Crystal record: RuCoPtNi (Pmmm)

This crystal was modelled from FeCoPdNi (Pmmm; itself made from Ni3Fe by substitution) by replacing Fe by Ru, then replacing Pd by Pt.

Method
We optimised the atoms and lattice with plane-wave PBE in VASP, keeping the symmetry. We then ran r2SCAN (Quantum ESPRESSO) on the result. For comparison we relaxed it with the machine-learned potential MACE-MPA-0.

Computing times, on virtual CPUs of a shared server
Method | k-points | One run
PBE (VASP) | 10×9×9 | not given
r2SCAN (Quantum ESPRESSO) | 10×9×9 | 16 min on 6 CPUs
MACE-MPA-0 | n/a | under 1 s on 1 CPU
One run is the wall time to compute the 4-atom cell from scratch, at fixed geometry with those k-points, plus any analysis of its bands, orbitals and charges, which differs between methods.

The density of states is a broadened average over interpolated bands, and can be 20% or more from the value at the Fermi level itself. Bulk RuCoPtNi was computed with parallel spins. At its relaxed geometry under PBE, one antiparallel start ends within 15 meV per magnetic atom, so the true order is left open.

Properties
Property | PBE | MACE-MPA-0 | r2SCAN
Formation energy (eV/atom) | 0.088 | 0.082 | n/a
Spin moment per atom (μB) | 0.87 | n/a | 1.36
Volume per atom (Å³) | 12.98 | 12.99 | n/a
Bulk modulus (GPa) | n/a | 246 | n/a
Density of states at E_F (states/eV per atom) | 1.54 | n/a | 0.44
Highest phonon at Γ (cm⁻¹) | 237 | 210 | n/a

It has no band gap in PBE, and the states at the Fermi level are mainly Ru d and Co d. In Quantum ESPRESSO, PBE gives a spin moment per atom of 0.98 μB.

Stability
At 0 K, PBE finds no imaginary vibration at the zone centre, though MACE-MPA-0 finds a vibration that is very soft or unstable. In PBE it is unstable against its elements.

Structure
The crystal is orthorhombic (Pmmm). Its primitive cell in fractional coordinates:
a, b, c = 3.589, 3.754, 3.853 Å; α, β, γ = 90°, 90°, 90°
Ru 0 0 0
Co 0.5 0.5 0
Ni 0.5 0 0.5
Pt 0 0.5 0.5